Crystal record: MgZn6S6Se (R3m)

The starting structure is that of ZnS (F-43m), with 1/7 of the S replaced by Se and 1/7 of the Zn replaced by Mg in one ordered arrangement.

The geometry is from r2SCAN (VASP, 450 eV cutoff) under symmetry constraints. Single-point runs followed with the hybrid HSE06 (VASP). Values from PBEsol (VASP) follow a separate relaxation.

Computing times, on virtual CPUs of a shared Intel Xeon server
Method | k-points | One run
r2SCAN (VASP) | 8×8×8 | 4.9 min on 16 CPUs
PBEsol (VASP) | 8×8×8 | 2.1 min on 6 CPUs
revTPSS (VASP) | 8×8×8 | 21 min on 16 CPUs
HSE06 (VASP) | 4×4×4 | 26 min on 16 CPUs
One run is the wall time to compute the 14-atom cell from scratch, at fixed geometry with those k-points, plus any analysis of its bands, orbitals and charges, which differs between methods.

The formation energy's elemental references include the S8 molecule.

The crystal is trigonal (R3m). Its primitive cell in POSCAR format:
MgZn6S6Se
1.0
-1.931 -3.3446 0
1.931 -3.3446 0
-1.931 1.1149 22.1111
Mg S Zn Se
1 6 6 1
Direct
0.9999 0.0002 0.0003
0.963 0.0741 0.1111
0.2496 0.5007 0.2511
0.5366 0.9269 0.3904
0.1063 0.7874 0.6811
0.3931 0.2138 0.8207
0.6799 0.6403 0.9604
0.2847 0.4305 0.1458
0.5718 0.8565 0.2847
0.8587 0.2827 0.424
0.1414 0.7173 0.5759
0.4283 0.1433 0.715
0.7151 0.5699 0.8548
0.8217 0.3565 0.5348

Property | Method and value
Band gap (eV) | r2SCAN gives 2.20, HSE06 gives 2.80, PBEsol gives 1.56
Formation energy (eV/atom) | r2SCAN gives −1.048, PBEsol gives −0.868
Volume per atom (Å³) | r2SCAN gives 20.40, PBEsol gives 20.12
Harmonic-mean electron mass (m_e) | r2SCAN gives 0.194, PBEsol gives 0.164

In r2SCAN the gap is direct; the valence edge is mainly Se p; the conduction edge is mainly Zn s and S s.

At 0 K, the machine-learned potential PET-OMat-S+D3(BJ) finds no imaginary vibration in a supercell of 56 atoms.